Relaxed structures: Fe10SnPb

In Fe10SnPb, every Pb atom was replaced by Si, Ge or In. Each began in the structure of Fe10SnPb, and the atoms and the lattice relaxed within its symmetry.

Fe10SnPb (C2/m), spin-polarized, relaxed in r2SCAN (VASP):
{"group": "C2/m", "cell": {"a": 8.441, "b": 8.516, "c": 4.969, "beta": 115.18}, "sites": [["Fe", "4e", 0.25, 0.25, 0], ["Fe", "4i", 0.1582, 0, 0.6409], ["Fe", "4i", 0.1628, 0.5, 0.6437], ["Fe", "8j", 0.0896, 0.2482, 0.3584], ["Pb", "2b", 0, 0.5, 0], ["Sn", "2a", 0, 0, 0]]}

Fe10SnSi (C2/m), spin-polarized, relaxed in r2SCAN (VASP):
{"group": "C2/m", "cell": {"a": 8.29, "b": 8.352, "c": 4.744, "beta": 115.64}, "sites": [["Fe", "4e", 0.25, 0.25, 0], ["Fe", "4i", 0.1563, 0.5, 0.6553], ["Fe", "4i", 0.1721, 0, 0.6519], ["Fe", "8j", 0.0858, 0.2575, 0.3434], ["Si", "2b", 0, 0.5, 0], ["Sn", "2a", 0, 0, 0]]}

Fe10SnSi (C2/m), spin-polarized, relaxed in PBEsol (VASP):
{"group": "C2/m", "cell": {"a": 7.985, "b": 7.992, "c": 4.756, "beta": 114.67}, "sites": [["Fe", "4e", 0.25, 0.25, 0], ["Fe", "4i", 0.1566, 0.5, 0.661], ["Fe", "4i", 0.1713, 0, 0.6497], ["Fe", "8j", 0.0864, 0.2587, 0.3458], ["Si", "2b", 0, 0.5, 0], ["Sn", "2a", 0, 0, 0]]}

Fe10SnGe (C2/m), spin-polarized, relaxed in PBEsol (VASP):
{"group": "C2/m", "cell": {"a": 8.017, "b": 8.026, "c": 4.801, "beta": 114.57}, "sites": [["Fe", "4e", 0.25, 0.25, 0], ["Fe", "4i", 0.1579, 0.5, 0.657], ["Fe", "4i", 0.1683, 0, 0.6476], ["Fe", "8j", 0.0874, 0.2561, 0.3495], ["Ge", "2b", 0, 0.5, 0], ["Sn", "2a", 0, 0, 0]]}

Fe10InSn (C2/m), spin-polarized, relaxed in PBEsol (VASP):
{"group": "C2/m", "cell": {"a": 8.175, "b": 8.186, "c": 4.875, "beta": 114.75}, "sites": [["Fe", "4e", 0.25, 0.25, 0], ["Fe", "4i", 0.1613, 0.5, 0.6433], ["Fe", "4i", 0.1613, 0, 0.6465], ["Fe", "8j", 0.0896, 0.2497, 0.3584], ["In", "2b", 0, 0.5, 0], ["Sn", "2a", 0, 0, 0]]}

Fe10SnGe (C2/m), held on the lattice of Fe10SnPb, spin-polarized, relaxed in r2SCAN (VASP):
{"group": "C2/m", "cell": {"a": 8.443, "b": 8.519, "c": 4.97, "beta": 115.18}, "sites": [["Fe", "4e", 0.25, 0.25, 0], ["Fe", "4i", 0.1571, 0.5, 0.6531], ["Fe", "4i", 0.1681, 0, 0.6468], ["Fe", "8j", 0.087, 0.2557, 0.3481], ["Ge", "2b", 0, 0.5, 0], ["Sn", "2a", 0, 0, 0]]}

Fe10SnGe (C2/m), held on the lattice of Fe10SnPb, spin-polarized, relaxed in PBEsol (VASP):
{"group": "C2/m", "cell": {"a": 8.175, "b": 8.168, "c": 4.954, "beta": 114.36}, "sites": [["Fe", "4e", 0.25, 0.25, 0], ["Fe", "4i", 0.1576, 0.5, 0.656], ["Fe", "4i", 0.1684, 0, 0.6471], ["Fe", "8j", 0.0876, 0.2562, 0.3503], ["Ge", "2b", 0, 0.5, 0], ["Sn", "2a", 0, 0, 0]]}
